Relaxed structures: BaSrHf2O6

A uniaxial stress strained BaSrHf2O6 along [110]. Positive strain is tensile. Indices refer to the conventional cell of the ordered crystal (P4/mmm). On the cubic axes of the simpler crystal in which Sr and Ba aren't told apart, [110] is of the type <100>. The atoms and the rest of the lattice relaxed, so that the only stress is the imposed one.

BaSrHf2O6 (P4/mmm), -2.4% uniaxial strain along [110], relaxed in PBEsol (VASP):
{"group": "Cmmm", "cell": {"a": 8.054, "b": 8.264, "c": 4.156}, "sites": [["Ba", "2c", 0, 0.5, 0.5], ["Hf", "4e", 0.25, 0.25, 0], ["O", "4f", 0.25, 0.25, 0.5], ["O", "4g", 0.215, 0, 0], ["O", "4i", 0, 0.28, 0], ["Sr", "2d", 0, 0, 0.5]]}

BaSrHf2O6 (P4/mmm), -1.2% uniaxial strain along [110], relaxed in PBEsol (VASP):
{"group": "Cmmm", "cell": {"a": 8.153, "b": 8.255, "c": 4.142}, "sites": [["Ba", "2c", 0, 0.5, 0.5], ["Hf", "4e", 0.25, 0.25, 0], ["O", "4f", 0.25, 0.25, 0.5], ["O", "4g", 0.2197, 0, 0], ["O", "4i", 0, 0.2743, 0], ["Sr", "2d", 0, 0, 0.5]]}

BaSrHf2O6 (P4/mmm), +1.2% uniaxial strain along [110], relaxed in PBEsol (VASP):
{"group": "Cmmm", "cell": {"a": 8.197, "b": 8.351, "c": 4.123}, "sites": [["Ba", "2a", 0, 0, 0], ["Hf", "4f", 0.25, 0.25, 0.5], ["O", "4e", 0.25, 0.25, 0], ["O", "4h", 0.2253, 0.5, 0.5], ["O", "4j", 0, 0.2311, 0.5], ["Sr", "2b", 0, 0.5, 0]]}

BaSrHf2O6 (P4/mmm), +2.4% uniaxial strain along [110], relaxed in PBEsol (VASP):
{"group": "Cmmm", "cell": {"a": 8.183, "b": 8.45, "c": 4.113}, "sites": [["Ba", "2a", 0, 0, 0], ["Hf", "4f", 0.25, 0.25, 0.5], ["O", "4e", 0.25, 0.25, 0], ["O", "4h", 0.2264, 0.5, 0.5], ["O", "4j", 0, 0.2316, 0.5], ["Sr", "2b", 0, 0.5, 0]]}

BaSrHf2O6 (P4/mmm), +2.4% uniaxial strain along [110], other dimensions held, relaxed in PBEsol (VASP):
{"group": "Cmmm", "cell": {"a": 8.252, "b": 8.45, "c": 4.124}, "sites": [["Ba", "2a", 0, 0, 0], ["Hf", "4f", 0.25, 0.25, 0.5], ["O", "4e", 0.25, 0.25, 0], ["O", "4h", 0.2301, 0.5, 0.5], ["O", "4j", 0, 0.2355, 0.5], ["Sr", "2b", 0, 0.5, 0]]}
